Relaxed structures: Pt5Se8Te2

One point defect at a time was put into Pt5Se8Te2: Pt vacancy (site 2 of 3); Pt interstitial. The perfect cell has 45 atoms. Its lattice was held, and the atoms relaxed.

A neutral Pt vacancy (site 2 of 3) in Pt5Se8Te2 (P-3m1), 45-atom cell, relaxed in r2SCAN+D3(BJ):
{"group": "P-31m", "cell": {"a": 6.583, "c": 25.781}, "sites": [["Pt", "2c", "1/3", "2/3", 0], ["Pt", "2e", 0, 0, 0.1986], ["Pt", "2e", 0, 0, 0.3979], ["Pt", "4h", "1/3", "2/3", 0.1971], ["Pt", "4h", "1/3", "2/3", 0.3979], ["Se", "6k", 0, 0.3332, 0.4469], ["Se", "6k", 0, 0.3335, 0.6512], ["Se", "6k", 0, 0.3346, 0.2481], ["Se", "6k", 0, 0.3434, 0.0499], ["Te", "6k", 0, 0.3331, 0.8588]]}

A neutral Pt vacancy (site 2 of 3) in Pt5Se8Te2 (P-3m1), 45-atom cell, relaxed in rVV10:
{"group": "P-31m", "cell": {"a": 6.74, "c": 25.813}, "sites": [["Pt", "2c", "1/3", "2/3", 0], ["Pt", "2e", 0, 0, 0.2028], ["Pt", "2e", 0, 0, 0.4005], ["Pt", "4h", "1/3", "2/3", 0.2015], ["Pt", "4h", "1/3", "2/3", 0.4004], ["Se", "6k", 0, 0.3332, 0.5497], ["Se", "6k", 0, 0.3336, 0.3504], ["Se", "6k", 0, 0.3344, 0.7466], ["Se", "6k", 0, 0.3418, 0.9496], ["Te", "6k", 0, 0.3335, 0.1444]]}

A neutral Pt interstitial in Pt5Se8Te2 (P-3m1), 45-atom cell, relaxed in r2SCAN+D3(BJ):
{"group": "P31m", "cell": {"a": 6.583, "c": 25.781}, "sites": [["Pt", "1a", 0, 0, 0.1037], ["Pt", "1a", 0, 0, 0.2196], ["Pt", "1a", 0, 0, 0.4072], ["Pt", "1a", 0, 0, 0.5972], ["Pt", "1a", 0, 0, 0.7874], ["Pt", "1a", 0, 0, 0.9865], ["Pt", "2b", "1/3", "2/3", 0.2196], ["Pt", "2b", "1/3", "2/3", 0.4075], ["Pt", "2b", "1/3", "2/3", 0.5972], ["Pt", "2b", "1/3", "2/3", 0.7871], ["Pt", "2b", "1/3", "2/3", 0.9898], ["Se", "3c", 0, 0.328, 0.0395], ["Se", "3c", 0, 0.3332, 0.2693], ["Se", "3c", 0, 0.3333, 0.456], ["Se", "3c", 0, 0.3336, 0.6458], ["Se", "3c", 0, 0.6633, 0.9403], ["Se", "3c", 0, 0.6662, 0.3587], ["Se", "3c", 0, 0.6665, 0.5486], ["Se", "3c", 0, 0.6668, 0.7367], ["Te", "3c", 0, 0.3335, 0.8427], ["Te", "3c", 0, 0.6587, 0.1613]]}

A neutral Pt interstitial in Pt5Se8Te2 (P-3m1), 45-atom cell, relaxed in rVV10:
{"group": "P31m", "cell": {"a": 6.74, "c": 25.813}, "sites": [["Pt", "1a", 0, 0, 0.103], ["Pt", "1a", 0, 0, 0.2178], ["Pt", "1a", 0, 0, 0.4073], ["Pt", "1a", 0, 0, 0.597], ["Pt", "1a", 0, 0, 0.7878], ["Pt", "1a", 0, 0, 0.9885], ["Pt", "2b", "1/3", "2/3", 0.2187], ["Pt", "2b", "1/3", "2/3", 0.4076], ["Pt", "2b", "1/3", "2/3", 0.597], ["Pt", "2b", "1/3", "2/3", 0.7874], ["Pt", "2b", "1/3", "2/3", 0.9906], ["Se", "3c", 0, 0.333, 0.7362], ["Se", "3c", 0, 0.3334, 0.5476], ["Se", "3c", 0, 0.3338, 0.3579], ["Se", "3c", 0, 0.3345, 0.9406], ["Se", "3c", 0, 0.6647, 0.0415], ["Se", "3c", 0, 0.6665, 0.6464], ["Se", "3c", 0, 0.6668, 0.4568], ["Se", "3c", 0, 0.6681, 0.2689], ["Te", "3c", 0, 0.3461, 0.159], ["Te", "3c", 0, 0.6661, 0.8439]]}
